Computed properties of Li8TiSnO8 (Amm2)

This crystal was derived from Li4GeO4 (Cmcm) by replacing 50% of the Ge by Sn in an ordered pattern, then replacing Ge by Ti.

Structure relaxed by HSE06 in the program VASP. Also run on that structure: G0W0@r2SCAN (VASP). Relaxed separately: r2SCAN (VASP).

Computing times, on virtual CPUs of a shared AMD EPYC server
Method | k-points | One run
HSE06 (VASP) | 3×3×3 | 12 min on 16 CPUs
r2SCAN (VASP) | 4×4×4 | 4.2 min on 4 CPUs
mBJ (VASP) | 4×4×4 | 23 min on 1 CPU
DD-RSH-CAM (VASP) | 3×3×2 | 6.7 min on 16 CPUs
G0W0@r2SCAN (VASP) | 3×3×2 | 14 min on 16 CPUs
evGW0@PBEsol (VASP) | 2×2×2 | 11 min on 16 CPUs
G0W0+BSE (VASP) | 4×4×4 | 26 min on 16 CPUs
One run is the wall time to compute the 18-atom cell from scratch, at fixed geometry with those k-points, plus any analysis of its bands, orbitals and charges, which differs between methods. One run of DD-RSH-CAM (VASP) leaves out the run for its permittivity. Semilocal runs correct the energies, forces and stresses of HSE06 (VASP) for a coarse k-mesh, and a single run's time leaves them out. The time of a method with +BSE in its name includes its semilocal bands and screening, but not the run whose gap it borrows.

The G0W0@r2SCAN gap is rough, as its basis and k-mesh aren't fully converged. The HSE06 k-mesh is coarse, which can put its gap about 0.05 eV off.

data_Li8TiSnO8
_symmetry_space_group_name_H-M 'Amm2'
_symmetry_Int_Tables_number 38
_cell_length_a 6.231
_cell_length_b 8.007
_cell_length_c 7.34
_cell_angle_alpha 90
_cell_angle_beta 90
_cell_angle_gamma 90
loop_
_atom_site_label
_atom_site_fract_x
_atom_site_fract_y
_atom_site_fract_z
Li1 0 0.3558 0.2384
Li2 0.5 0.1445 0.2672
Li3 0.2565 0.3417 0.4991
O1 0.5 0.3053 0.0286
O2 0 0.2129 0.4758
O3 0.2544 0 0.7922
O4 0.2624 0 0.1988
Sn1 0 0 0.3451
Ti1 0.5 0 0.6567

Ti has 4 O at 1.82 Å; Sn has 4 O at 1.96 Å.

At 0 K, the machine-learned potential MACE-MPA-0 finds no imaginary vibration at the zone centre.

Property | Method and value
Band gap (eV) | HSE06 gives 5.29, G0W0@r2SCAN gives 6.09, r2SCAN gives 4.10
Formation energy (eV/atom) | HSE06 gives −2.232, r2SCAN gives −2.354
Volume per atom (Å³) | HSE06 gives 10.17, r2SCAN gives 10.13
Harmonic-mean electron mass (m_e) | HSE06 gives 0.724, r2SCAN gives 0.773

In HSE06 the gap is direct; the valence edge is mainly O p. The self-consistent evGW0@PBEsol in the program VASP gives a band gap of 6.14 eV. mBJ in the program VASP disagrees on the harmonic-mean electron mass, giving 0.999 m_e. Excitons were added by the Bethe-Salpeter equation (G0W0+BSE, in VASP), on r2SCAN bands moved rigidly to the gap of G0W0@r2SCAN. In tests, such excitons' binding energies lay 10 to 90% above those of published calculations. The ions are held still. In a polar crystal their screening weakens the real binding, at times severalfold if it is well under 1 eV. The equation's k-mesh and limited bands can put its refractive index 5% off, or 10% near the absorption edge. Too narrow a borrowed gap puts the excitons too low by as much, and an index too high. In G0W0+BSE, the lowest direct exciton's binding energy is 1.51 eV, the lowest bright exciton's energy is 4.77 eV and the mean refractive index at 589 nm is 1.78. The binding energy counts from the smallest direct gap, and that exciton is dark or weak.